Relaxed structures: Hf4C3N

In Hf4C3N, one N atom in 4 was replaced by B or S. All runs used one cell of 32 atoms, in which the atoms and the lattice relaxed.

B substituting for N in Hf4C3N (Cmmm), 1 in 4, relaxed in PBEsol (Quantum ESPRESSO):
{"group": "Immm", "cell": {"a": 6.505, "b": 9.199, "c": 13.016}, "sites": [["B", "2b", 0, 0.5, 0.5], ["C", "2a", 0, 0, 0], ["C", "2c", 0, 0, 0.5], ["C", "4i", 0, 0, 0.2515], ["C", "16o", 0.248, 0.2514, 0.1255], ["Hf", "4g", 0, 0.2486, 0], ["Hf", "4h", 0, 0.2465, 0.5], ["Hf", "8l", 0, 0.2506, 0.2499], ["Hf", "8m", 0.2467, 0, 0.1263], ["Hf", "8m", 0.2493, 0, 0.3747], ["N", "2d", 0, 0.5, 0], ["N", "4j", 0, 0.5, 0.2485]]}

S substituting for N in Hf4C3N (Cmmm), 1 in 4, relaxed in PBEsol (Quantum ESPRESSO):
{"group": "Immm", "cell": {"a": 6.546, "b": 9.244, "c": 13.075}, "sites": [["C", "2a", 0, 0, 0], ["C", "2c", 0, 0, 0.5], ["C", "4i", 0, 0, 0.2535], ["C", "16o", 0.2491, 0.2507, 0.1253], ["Hf", "4g", 0, 0.2489, 0], ["Hf", "4h", 0, 0.2363, 0.5], ["Hf", "8l", 0, 0.2516, 0.2511], ["Hf", "8m", 0.2347, 0, 0.1326], ["Hf", "8m", 0.2485, 0.5, 0.1243], ["N", "2d", 0, 0.5, 0], ["N", "4j", 0, 0.5, 0.2487], ["S", "2b", 0, 0.5, 0.5]]}
